Relaxed structures: Cu2HgSnSe4

In Cu2HgSnSe4, one Cu atom in 8 was replaced by Rh or Hf. All runs used one cell of 32 atoms, in which the atoms and the lattice relaxed.

Cu2HgSnSe4 (I-42m), relaxed in HISS:
{"group": "I-42m", "cell": {"a": 5.845, "c": 11.481}, "sites": [["Cu", "4d", 0, 0.5, 0.25], ["Hg", "2a", 0, 0, 0], ["Se", "8i", 0.2409, 0.2409, 0.6368], ["Sn", "2b", 0, 0, 0.5]]}

Rh substituting for Cu in Cu2HgSnSe4 (I-42m), 1 in 8, spin-polarized, relaxed in r2SCAN:
{"group": "I-4", "cell": {"a": 8.308, "c": 23.042}, "sites": [["Cu", "2a", 0, 0, 0], ["Cu", "2b", 0, 0, 0.5], ["Cu", "2c", 0, 0.5, 0.25], ["Cu", "4e", 0, 0, 0.2505], ["Cu", "4f", 0, 0.5, 0.5014], ["Hg", "8g", 0.2451, 0.7498, 0.3762], ["Rh", "2d", 0, 0.5, 0.75], ["Se", "8g", 0.0022, 0.2473, 0.8033], ["Se", "8g", 0.0055, 0.749, 0.0529], ["Se", "8g", 0.0086, 0.2506, 0.304], ["Se", "8g", 0.009, 0.7506, 0.5547], ["Sn", "8g", 0.2463, 0.7517, 0.1249]]}

Rh substituting for Cu in Cu2HgSnSe4 (I-42m), 1 in 8, spin-polarized, relaxed in PBEsol:
{"group": "I-4", "cell": {"a": 8.243, "c": 22.889}, "sites": [["Cu", "2a", 0, 0, 0], ["Cu", "2b", 0, 0, 0.5], ["Cu", "2c", 0, 0.5, 0.25], ["Cu", "4e", 0, 0, 0.2511], ["Cu", "4f", 0, 0.5, 0.501], ["Hg", "8g", 0.2444, 0.7501, 0.3762], ["Rh", "2d", 0, 0.5, 0.75], ["Se", "8g", 0.0021, 0.752, 0.8017], ["Se", "8g", 0.0029, 0.7494, 0.0521], ["Se", "8g", 0.0063, 0.7503, 0.5538], ["Se", "8g", 0.0066, 0.2509, 0.3032], ["Sn", "8g", 0.2466, 0.753, 0.125]]}

Hf substituting for Cu in Cu2HgSnSe4 (I-42m), 1 in 8, relaxed in r2SCAN:
{"group": "I-4", "cell": {"a": 8.354, "c": 23.689}, "sites": [["Cu", "2a", 0, 0, 0], ["Cu", "2b", 0, 0, 0.5], ["Cu", "2c", 0, 0.5, 0.25], ["Cu", "4e", 0, 0, 0.2574], ["Cu", "4f", 0, 0.5, 0.5006], ["Hf", "2d", 0, 0.5, 0.75], ["Hg", "8g", 0.2157, 0.7556, 0.3839], ["Se", "8g", 0.0006, 0.7497, 0.0514], ["Se", "8g", 0.0036, 0.2537, 0.3039], ["Se", "8g", 0.0104, 0.7503, 0.5521], ["Se", "8g", 0.0131, 0.7584, 0.8057], ["Sn", "8g", 0.2437, 0.75, 0.1236]]}

Hf substituting for Cu in Cu2HgSnSe4 (I-42m), 1 in 8, relaxed in PBEsol:
{"group": "I-4", "cell": {"a": 8.281, "c": 23.481}, "sites": [["Cu", "2a", 0, 0, 0], ["Cu", "2b", 0, 0, 0.5], ["Cu", "2c", 0, 0.5, 0.25], ["Cu", "4e", 0, 0, 0.2565], ["Cu", "4f", 0, 0.5, 0.5003], ["Hf", "2d", 0, 0.5, 0.75], ["Hg", "8g", 0.2213, 0.7556, 0.3822], ["Se", "8g", 0.0019, 0.2534, 0.303], ["Se", "8g", 0.0019, 0.2502, 0.0509], ["Se", "8g", 0.0072, 0.7502, 0.5514], ["Se", "8g", 0.0126, 0.7606, 0.8057], ["Sn", "8g", 0.2445, 0.748, 0.1231]]}
